Relaxed structures: Sc3InAl2N6

In Sc3InAl2N6, one Al atom in 8 was replaced by B, Si or Sn. All runs used one cell of 48 atoms, in which the atoms and the lattice relaxed.

Sc3InAl2N6 (Pmmm), relaxed in r2SCAN:
{"group": "Pmmm", "cell": {"a": 3.086, "b": 4.429, "c": 9.349}, "sites": [["Al", "2t", 0.5, 0.5, 0.1601], ["In", "1h", 0.5, 0.5, 0.5], ["N", "1d", 0.5, 0, 0.5], ["N", "1e", 0, 0.5, 0], ["N", "2r", 0, 0.5, 0.3082], ["N", "2s", 0.5, 0, 0.1639], ["Sc", "1a", 0, 0, 0], ["Sc", "2q", 0, 0, 0.3254]]}

Sc3InAl2N6 (Pmmm), relaxed in PBE0:
{"group": "Pmmm", "cell": {"a": 3.081, "b": 4.414, "c": 9.326}, "sites": [["Al", "2t", 0.5, 0.5, 0.1602], ["In", "1h", 0.5, 0.5, 0.5], ["N", "1d", 0.5, 0, 0.5], ["N", "1e", 0, 0.5, 0], ["N", "2r", 0, 0.5, 0.3092], ["N", "2s", 0.5, 0, 0.164], ["Sc", "1a", 0, 0, 0], ["Sc", "2q", 0, 0, 0.3254]]}

B substituting for Al in Sc3InAl2N6 (Pmmm), 1 in 8, relaxed in r2SCAN:
{"group": "Fmm2", "cell": {"a": 8.912, "b": 12.37, "c": 18.872}, "sites": [["Al", "4a", 0, 0, 0.2977], ["Al", "4a", 0, 0, 0.4436], ["Al", "4a", 0, 0, 0.7958], ["Al", "8c", 0, 0.245, 0.2956], ["Al", "8c", 0, 0.2494, 0.9481], ["B", "4a", 0, 0, 0.0075], ["In", "4a", 0, 0, 0.1379], ["In", "4a", 0, 0, 0.6255], ["In", "8c", 0, 0.2489, 0.6283], ["N", "8b", 0.25, 0.25, 0.1245], ["N", "8b", 0.25, 0.25, 0.291], ["N", "8b", 0.25, 0.25, 0.456], ["N", "8c", 0, 0.1081, 0.0225], ["N", "8c", 0, 0.1236, 0.3706], ["N", "8c", 0, 0.1237, 0.7169], ["N", "8c", 0, 0.124, 0.2214], ["N", "8c", 0, 0.1419, 0.5328], ["N", "8c", 0, 0.1426, 0.8672], ["N", "8d", 0.2145, 0, 0.4569], ["N", "8d", 0.2395, 0, 0.7932], ["N", "8d", 0.2484, 0, 0.1233], ["Sc", "16e", 0.2383, 0.1245, 0.536], ["Sc", "16e", 0.2411, 0.1239, 0.8751], ["Sc", "16e", 0.2449, 0.1261, 0.7127]]}

B substituting for Al in Sc3InAl2N6 (Pmmm), 1 in 8, relaxed in PBEsol:
{"group": "Fmm2", "cell": {"a": 8.879, "b": 12.305, "c": 18.778}, "sites": [["Al", "4a", 0, 0, 0.2984], ["Al", "4a", 0, 0, 0.4468], ["Al", "4a", 0, 0, 0.7979], ["Al", "8c", 0, 0.2463, 0.2951], ["Al", "8c", 0, 0.2487, 0.948], ["B", "4a", 0, 0, 0.0054], ["In", "4a", 0, 0, 0.1375], ["In", "4a", 0, 0, 0.6257], ["In", "8c", 0, 0.2484, 0.6281], ["N", "8b", 0.25, 0.25, 0.1242], ["N", "8b", 0.25, 0.25, 0.291], ["N", "8b", 0.25, 0.25, 0.4561], ["N", "8c", 0, 0.1094, 0.0212], ["N", "8c", 0, 0.1232, 0.7174], ["N", "8c", 0, 0.1249, 0.3714], ["N", "8c", 0, 0.125, 0.2212], ["N", "8c", 0, 0.139, 0.5322], ["N", "8c", 0, 0.1399, 0.8668], ["N", "8d", 0.2178, 0, 0.457], ["N", "8d", 0.2443, 0, 0.7932], ["N", "8d", 0.2473, 0, 0.1232], ["Sc", "16e", 0.2396, 0.1245, 0.5363], ["Sc", "16e", 0.2427, 0.1239, 0.8751], ["Sc", "16e", 0.2457, 0.1259, 0.7126]]}

B substituting for Al in Sc3InAl2N6 (Pmmm), 1 in 8, relaxed in PBE0:
{"group": "Fmm2", "cell": {"a": 8.879, "b": 12.349, "c": 18.819}, "sites": [["Al", "4a", 0, 0, 0.2979], ["Al", "4a", 0, 0, 0.4447], ["Al", "4a", 0, 0, 0.796], ["Al", "8c", 0, 0.2456, 0.2954], ["Al", "8c", 0, 0.2498, 0.4477], ["B", "4a", 0, 0, 0.0075], ["In", "4a", 0, 0, 0.1379], ["In", "4a", 0, 0, 0.6256], ["In", "8c", 0, 0.2484, 0.6283], ["N", "8b", 0.25, 0.25, 0.1244], ["N", "8b", 0.25, 0.25, 0.2909], ["N", "8b", 0.25, 0.25, 0.456], ["N", "8c", 0, 0.1079, 0.0232], ["N", "8c", 0, 0.1236, 0.7166], ["N", "8c", 0, 0.1239, 0.3709], ["N", "8c", 0, 0.1244, 0.2207], ["N", "8c", 0, 0.141, 0.5331], ["N", "8c", 0, 0.142, 0.8671], ["N", "8d", 0.2157, 0, 0.457], ["N", "8d", 0.2412, 0, 0.7931], ["N", "8d", 0.2484, 0, 0.1234], ["Sc", "16e", 0.2387, 0.1246, 0.536], ["Sc", "16e", 0.2416, 0.124, 0.875], ["Sc", "16e", 0.2453, 0.126, 0.7127]]}

Si substituting for Al in Sc3InAl2N6 (Pmmm), 1 in 8, relaxed in r2SCAN:
48
Lattice="-6.1479 4.494 0.0008 6.1479 4.494 0.0008 0 -4.4956 -9.3279" pbc="T T T"
Sc 0.014 0.02 -9.301
Sc 3.052 0.02 -9.301
N 0.167 -2.262 -9.19
N 2.899 -2.262 -9.19
Si 1.533 -2.547 -7.855
Al -1.511 -2.135 -7.845
N -1.531 -0.103 -7.796
N 4.596 -0.103 -7.796
N -4.615 0.106 -7.795
N 1.533 0.268 -7.793
Al 1.533 2.177 -7.804
Al -1.572 2.359 -7.844
N 0.107 -2.259 -6.533
N -3.19 2.235 -6.532
N -0.035 2.274 -6.439
N 3.1 2.274 -6.439
Sc -3.054 -0.02 -6.268
Sc 0.016 0.02 -6.301
Sc 3.049 0.02 -6.301
Sc -0.029 4.474 -6.267
N -1.531 0.005 -4.669
N 1.533 0.024 -4.658
In -4.615 2.245 -4.682
In -1.534 2.249 -4.651
In 4.599 2.249 -4.651
N -1.552 4.499 -4.669
N 1.533 4.473 -4.653
In 1.533 2.251 -4.643
Sc 0.006 0.015 -3.037
Sc -3.088 4.509 -3.036
Sc 0.001 4.474 -3.031
Sc 3.064 4.474 -3.031
N -3.089 2.245 -2.905
N 0.006 6.739 -2.905
N -0.019 2.254 -2.81
N 3.084 2.254 -2.81
Al -1.633 2.115 -1.56
Al -1.449 6.609 -1.559
N -4.615 4.343 -1.526
N 1.533 4.434 -1.515
N -1.535 4.618 -1.519
N 4.6 4.618 -1.519
Al 1.533 6.836 -1.52
Al 1.533 2.382 -1.425
N -3.012 2.264 -0.023
Sc -3.058 4.472 -0.016
Sc 6.123 4.472 -0.016
N -0.07 6.758 -0.022

Si substituting for Al in Sc3InAl2N6 (Pmmm), 1 in 8, relaxed in PBEsol:
48
Lattice="-6.1367 4.4405 0.0009 6.1367 4.4405 0.0009 0 -4.4425 -9.3139" pbc="T T T"
Sc 0.014 0.007 -9.29
Sc 3.045 0.007 -9.29
N 0.154 -2.235 -9.195
N 2.905 -2.235 -9.195
Si 1.53 -2.49 -7.84
Al -1.519 -2.172 -7.829
N -1.53 -0.047 -7.784
N 4.59 -0.047 -7.784
N -4.607 0.084 -7.784
N 1.53 0.233 -7.781
Al 1.53 2.173 -7.809
Al -1.559 2.269 -7.828
N 0.111 -2.226 -6.54
N -3.188 2.214 -6.539
N -0.035 2.248 -6.433
N 3.095 2.248 -6.433
Sc -3.049 -0.017 -6.258
Sc 0.015 0.014 -6.292
Sc 3.045 0.014 -6.292
Sc -0.028 4.423 -6.257
N -1.529 0.009 -4.664
N 1.53 0.02 -4.652
In -4.607 2.221 -4.673
N -1.548 4.449 -4.663
In -1.525 2.226 -4.633
In 1.53 2.224 -4.644
In 4.585 2.226 -4.633
N 1.53 4.427 -4.646
Sc 0.005 0.01 -3.034
Sc 0.003 4.43 -3.025
Sc 3.057 4.43 -3.025
Sc -3.082 4.451 -3.033
N -3.078 2.224 -2.891
N 0.001 6.664 -2.891
N -0.015 2.227 -2.808
N 3.075 2.227 -2.808
Al -1.609 2.142 -1.535
N -4.607 4.35 -1.524
N 1.53 4.44 -1.516
N -1.532 4.519 -1.514
N 4.591 4.519 -1.514
Al -1.468 6.583 -1.534
Al 1.53 6.7 -1.504
Al 1.53 2.276 -1.441
N -3.021 2.235 -0.014
Sc -3.053 4.416 -0.013
Sc 6.112 4.416 -0.013
N -0.056 6.676 -0.013

Sn substituting for Al in Sc3InAl2N6 (Pmmm), 1 in 8, relaxed in r2SCAN:
{"group": "Fmm2", "cell": {"a": 8.889, "b": 12.421, "c": 18.81}, "sites": [["Al", "4a", 0, 0, 0.2956], ["Al", "4a", 0, 0, 0.4545], ["Al", "4a", 0, 0, 0.789], ["Al", "8c", 0, 0.2464, 0.4552], ["Al", "8c", 0, 0.249, 0.2943], ["In", "4a", 0, 0, 0.1281], ["In", "4a", 0, 0, 0.6238], ["In", "8c", 0, 0.2495, 0.6266], ["N", "8b", 0.25, 0.25, 0.1253], ["N", "8b", 0.25, 0.25, 0.2927], ["N", "8b", 0.25, 0.25, 0.457], ["N", "8c", 0, 0.1234, 0.3745], ["N", "8c", 0, 0.1236, 0.2224], ["N", "8c", 0, 0.1244, 0.5286], ["N", "8c", 0, 0.1256, 0.7202], ["N", "8c", 0, 0.1302, 0.032], ["N", "8c", 0, 0.1331, 0.8741], ["N", "8d", 0.2423, 0, 0.7931], ["N", "8d", 0.2439, 0, 0.4568], ["N", "8d", 0.2495, 0, 0.1249], ["Sc", "16e", 0.2472, 0.1264, 0.5386], ["Sc", "16e", 0.2483, 0.1263, 0.3741], ["Sc", "16e", 0.2497, 0.125, 0.7123], ["Sn", "4a", 0, 0, 0.9539]]}

Sn substituting for Al in Sc3InAl2N6 (Pmmm), 1 in 8, relaxed in PBEsol:
{"group": "Fmm2", "cell": {"a": 8.86, "b": 12.376, "c": 18.738}, "sites": [["Al", "4a", 0, 0, 0.2955], ["Al", "4a", 0, 0, 0.4548], ["Al", "4a", 0, 0, 0.7905], ["Al", "8c", 0, 0.2463, 0.455], ["Al", "8c", 0, 0.2491, 0.2943], ["In", "4a", 0, 0, 0.1281], ["In", "4a", 0, 0, 0.6243], ["In", "8c", 0, 0.2493, 0.6267], ["N", "8b", 0.25, 0.25, 0.1252], ["N", "8b", 0.25, 0.25, 0.2927], ["N", "8b", 0.25, 0.25, 0.4569], ["N", "8c", 0, 0.124, 0.2221], ["N", "8c", 0, 0.1246, 0.3746], ["N", "8c", 0, 0.1246, 0.5289], ["N", "8c", 0, 0.1253, 0.7204], ["N", "8c", 0, 0.1307, 0.0317], ["N", "8c", 0, 0.1313, 0.8731], ["N", "8d", 0.2422, 0, 0.4569], ["N", "8d", 0.2457, 0, 0.7931], ["N", "8d", 0.2493, 0, 0.1248], ["Sc", "16e", 0.247, 0.1263, 0.5388], ["Sc", "16e", 0.2477, 0.1262, 0.3741], ["Sc", "16e", 0.2499, 0.125, 0.7121], ["Sn", "4a", 0, 0, 0.954]]}
